Relaxed structures: Zn4InGaO7

Biaxial strain was applied to Zn4InGaO7 in the (0001) plane. Positive strain is tensile. Indices refer to the conventional cell of the ordered crystal (P63/mmc). The atoms and the rest of the lattice relaxed, so that the only stress is the imposed one.

Zn4InGaO7 (P63/mmc), -2.4% biaxial strain in the (0001) plane, relaxed in PBE:
{"group": "P6_3/mmc", "cell": {"a": 3.245, "c": 33.968}, "sites": [["Ga", "2d", "1/3", "2/3", 0.75], ["In", "2a", 0, 0, 0], ["O", "2b", 0, 0, 0.25], ["O", "4e", 0, 0, 0.1117], ["O", "4f", "1/3", "2/3", 0.5335], ["O", "4f", "1/3", "2/3", 0.6904], ["Zn", "4e", 0, 0, 0.1705], ["Zn", "4f", "1/3", "2/3", 0.5919]]}

Zn4InGaO7 (P63/mmc), +2.4% biaxial strain in the (0001) plane, other dimensions held, relaxed in PBE:
{"group": "P6_3/mmc", "cell": {"a": 3.405, "c": 33.295}, "sites": [["Ga", "2d", "1/3", "2/3", 0.75], ["In", "2a", 0, 0, 0], ["O", "2b", 0, 0, 0.25], ["O", "4e", 0, 0, 0.1114], ["O", "4f", "1/3", "2/3", 0.5326], ["O", "4f", "1/3", "2/3", 0.69], ["Zn", "4e", 0, 0, 0.172], ["Zn", "4f", "1/3", "2/3", 0.5929]]}
